Relaxed structures: InAlPSb

Superlattices of InAlPSb and InAlPBi were built with (11-20) interfaces. Each has n planes of Sb and then n of Bi, and n was varied. Indices refer to the conventional cell of the ordered crystal (P3m1). Each stands free: its atoms and lattice relaxed, so the two kinds of layer share one in-plane lattice. The two pure crystals are given unstrained, in the same structure.

In2Al2P2BiSb (Pm), 3 + 3 superlattice, unstable to distortion according to a learned potential, relaxed in PBE:
{"group": "Pm", "cell": {"a": 7.22, "b": 12.841, "c": 7.402, "beta": 90.04}, "sites": [["Al", "1a", 0.4682, 0, 0.5019], ["Al", "1b", 0.4787, 0.5, 0.0007], ["Al", "2c", 0.4679, 0.1679, 0.0015], ["Al", "2c", 0.4791, 0.3345, 0.5009], ["Bi", "1a", 0.8507, 0, 0.4952], ["Bi", "2c", 0.8506, 0.1684, 0.998], ["In", "1a", 0.0343, 0, 0.8322], ["In", "1b", 0.0303, 0.5, 0.3308], ["In", "2c", 0.0313, 0.3374, 0.8297], ["In", "2c", 0.0329, 0.1713, 0.3356], ["P", "1a", 0.3908, 0, 0.8359], ["P", "1b", 0.3901, 0.5, 0.3335], ["P", "2c", 0.3899, 0.3347, 0.8332], ["P", "2c", 0.3905, 0.1681, 0.3362], ["Sb", "1b", 0.8532, 0.5, 0.0005], ["Sb", "2c", 0.8537, 0.3358, 0.4995]]}
